Zr3InN4 (Pm-3m)

Zr3InN4 was built from ZrN (Fm-3m) by replacing 25% of the Zr by In in an ordered pattern.

Our DFT code relaxed the cell in PBE, with our DFT code's soft PAW datasets, plane waves to 420 eV, Gaussian smearing of 0.1 eV. A copy was also relaxed with the machine-learned potential SevenNet-l3i5, r2SCAN (our DFT code) and LDA (VASP).

Computing times, on virtual CPUs of a shared Intel Xeon (Granite Rapids) server
Method | k-points | One run
PBE (our DFT code) | 9×9×9 | 23 s on 1 CPU
LDA (VASP) | 9×9×9 | not given
r2SCAN (our DFT code) | 9×9×9 | 51 s on 1 CPU
SevenNet-l3i5 | n/a | under 1 s on 1 CPU
One run is the wall time to compute the 8-atom cell from scratch, at fixed geometry with those k-points, plus any analysis of its bands, orbitals and charges, which differs between methods.

The density of states is a broadened average over interpolated bands, and can be 20% or more from the value at the Fermi level itself.

Property | Method and value
Formation energy (eV/atom) | PBE gives −1.094, SevenNet-l3i5 gives −1.128, r2SCAN gives −1.319, LDA gives −1.524
Volume per atom (Å³) | PBE gives 12.51, SevenNet-l3i5 gives 12.56, r2SCAN gives 12.36, LDA gives 11.93
Bulk modulus (GPa) | PBE gives 210, SevenNet-l3i5 gives 240, r2SCAN gives 224
Density of states at E_F (states/eV per atom) | PBE gives 0.31, r2SCAN gives 0.28, LDA gives 0.30
Shear modulus (GPa) | PBE gives 105, SevenNet-l3i5 gives 97, r2SCAN gives 119
Debye temperature from elasticity (K) | PBE gives 540, SevenNet-l3i5 gives 521, r2SCAN gives 573
Highest phonon at Γ (cm⁻¹) | PBE gives 438, SevenNet-l3i5 gives 412

It has no band gap in PBE, and the states at the Fermi level are mainly Zr d.

At 0 K, PBE finds no imaginary vibration at the zone centre.

Cubic, Pm-3m (No. 221), with a = 4.643 Å
N 1a (0, 0, 0), 3c (0, 1/2, 1/2)
In 1b (1/2, 1/2, 1/2)
Zr 3d (0, 0, 1/2)